Relaxed structures: RbLiSe

A uniaxial stress strained RbLiSe along [100]. Positive strain is tensile. Indices refer to the conventional cell of the ordered crystal (P4/nmm). The atoms and the rest of the lattice relaxed, so that the only stress is the imposed one.

RbLiSe (P4/nmm), relaxed in r2SCAN+D3(BJ) (GPAW):
{"group": "P4/nmm", "origin": 2, "cell": {"a": 4.57, "c": 7.433}, "sites": [["Li", "2a", 0.25, 0.75, 0], ["Rb", "2c", 0.25, 0.25, 0.342], ["Se", "2c", 0.25, 0.25, 0.8179]]}

RbLiSe (P4/nmm), relaxed in rev-vdW-DF2 (CP2K):
{"group": "P4/nmm", "origin": 2, "cell": {"a": 4.617, "c": 7.548}, "sites": [["Li", "2a", 0.25, 0.75, 0], ["Rb", "2c", 0.25, 0.25, 0.3415], ["Se", "2c", 0.25, 0.25, 0.8186]]}

RbLiSe (P4/nmm), -2.4% uniaxial strain along [100], relaxed in PBEsol (VASP):
{"group": "Pmmn", "origin": 2, "cell": {"a": 4.452, "b": 4.573, "c": 7.51}, "sites": [["Li", "2a", 0.25, 0.25, 0.9993], ["Rb", "2b", 0.25, 0.75, 0.6596], ["Se", "2b", 0.25, 0.75, 0.1822]]}

RbLiSe (P4/nmm), -2.4% uniaxial strain along [100], relaxed in r2SCAN+D3(BJ) (GPAW):
{"group": "Pmmn", "origin": 2, "cell": {"a": 4.464, "b": 4.582, "c": 7.499}, "sites": [["Li", "2a", 0.25, 0.25, 0.9993], ["Rb", "2b", 0.25, 0.75, 0.6562], ["Se", "2b", 0.25, 0.75, 0.1829]]}

RbLiSe (P4/nmm), -2.4% uniaxial strain along [100], relaxed in rev-vdW-DF2 (CP2K):
{"group": "Pmmn", "origin": 2, "cell": {"a": 4.507, "b": 4.631, "c": 7.616}, "sites": [["Li", "2a", 0.25, 0.25, 0.9992], ["Rb", "2b", 0.25, 0.75, 0.6569], ["Se", "2b", 0.25, 0.75, 0.1821]]}

RbLiSe (P4/nmm), -1.2% uniaxial strain along [100], relaxed in PBEsol (VASP):
{"group": "Pmmn", "origin": 2, "cell": {"a": 4.507, "b": 4.567, "c": 7.472}, "sites": [["Li", "2a", 0.25, 0.25, 0.9996], ["Rb", "2b", 0.25, 0.75, 0.6604], ["Se", "2b", 0.25, 0.75, 0.1818]]}

RbLiSe (P4/nmm), -1.2% uniaxial strain along [100], relaxed in r2SCAN+D3(BJ) (GPAW):
{"group": "Pmmn", "origin": 2, "cell": {"a": 4.519, "b": 4.576, "c": 7.464}, "sites": [["Li", "2a", 0.25, 0.25, 0.9996], ["Rb", "2b", 0.25, 0.75, 0.6572], ["Se", "2b", 0.25, 0.75, 0.1825]]}

RbLiSe (P4/nmm), -1.2% uniaxial strain along [100], relaxed in rev-vdW-DF2 (CP2K):
{"group": "Pmmn", "origin": 2, "cell": {"a": 4.562, "b": 4.624, "c": 7.581}, "sites": [["Li", "2a", 0.25, 0.25, 0.9995], ["Rb", "2b", 0.25, 0.75, 0.6577], ["Se", "2b", 0.25, 0.75, 0.1818]]}

RbLiSe (P4/nmm), +1.2% uniaxial strain along [100], relaxed in PBEsol (VASP):
{"group": "Pmmn", "origin": 2, "cell": {"a": 4.556, "b": 4.616, "c": 7.402}, "sites": [["Li", "2a", 0.25, 0.25, 0.9995], ["Rb", "2b", 0.25, 0.75, 0.6619], ["Se", "2b", 0.25, 0.75, 0.1811]]}

RbLiSe (P4/nmm), +1.2% uniaxial strain along [100], relaxed in r2SCAN+D3(BJ) (GPAW):
{"group": "Pmmn", "origin": 2, "cell": {"a": 4.563, "b": 4.629, "c": 7.398}, "sites": [["Li", "2a", 0.25, 0.25, 0.9994], ["Rb", "2b", 0.25, 0.75, 0.659], ["Se", "2b", 0.25, 0.75, 0.1818]]}

RbLiSe (P4/nmm), +1.2% uniaxial strain along [100], relaxed in rev-vdW-DF2 (CP2K):
{"group": "Pmmn", "origin": 2, "cell": {"a": 4.61, "b": 4.673, "c": 7.515}, "sites": [["Li", "2a", 0.25, 0.25, 0.9994], ["Rb", "2b", 0.25, 0.75, 0.6591], ["Se", "2b", 0.25, 0.75, 0.1812]]}

RbLiSe (P4/nmm), +2.4% uniaxial strain along [100], relaxed in PBEsol (VASP):
{"group": "Pmmn", "origin": 2, "cell": {"a": 4.55, "b": 4.671, "c": 7.37}, "sites": [["Li", "2a", 0.25, 0.25, 0.9988], ["Rb", "2b", 0.25, 0.75, 0.6626], ["Se", "2b", 0.25, 0.75, 0.1809]]}

RbLiSe (P4/nmm), +2.4% uniaxial strain along [100], relaxed in r2SCAN+D3(BJ) (GPAW):
{"group": "Pmmn", "origin": 2, "cell": {"a": 4.557, "b": 4.684, "c": 7.368}, "sites": [["Li", "2a", 0.25, 0.25, 0.9986], ["Rb", "2b", 0.25, 0.75, 0.6598], ["Se", "2b", 0.25, 0.75, 0.1815]]}

RbLiSe (P4/nmm), +2.4% uniaxial strain along [100], relaxed in rev-vdW-DF2 (CP2K):
{"group": "Pmmn", "origin": 2, "cell": {"a": 4.603, "b": 4.728, "c": 7.484}, "sites": [["Li", "2a", 0.25, 0.25, 0.9986], ["Rb", "2b", 0.25, 0.75, 0.6595], ["Se", "2b", 0.25, 0.75, 0.181]]}

RbLiSe (P4/nmm), +2.4% uniaxial strain along [100], other dimensions held, relaxed in PBEsol (VASP):
{"group": "Pmmn", "origin": 2, "cell": {"a": 4.562, "b": 4.671, "c": 7.436}, "sites": [["Li", "2a", 0.25, 0.25, 0.9988], ["Rb", "2b", 0.25, 0.75, 0.6633], ["Se", "2b", 0.25, 0.75, 0.1805]]}

RbLiSe (P4/nmm), +2.4% uniaxial strain along [100], other dimensions held, relaxed in r2SCAN+D3(BJ) (GPAW):
{"group": "Pmmn", "origin": 2, "cell": {"a": 4.574, "b": 4.684, "c": 7.424}, "sites": [["Li", "2a", 0.25, 0.25, 0.9987], ["Rb", "2b", 0.25, 0.75, 0.6602], ["Se", "2b", 0.25, 0.75, 0.1813]]}

RbLiSe (P4/nmm), +2.4% uniaxial strain along [100], other dimensions held, relaxed in rev-vdW-DF2 (CP2K):
{"group": "Pmmn", "origin": 2, "cell": {"a": 4.617, "b": 4.728, "c": 7.549}, "sites": [["Li", "2a", 0.25, 0.25, 0.9987], ["Rb", "2b", 0.25, 0.75, 0.6603], ["Se", "2b", 0.25, 0.75, 0.1807]]}
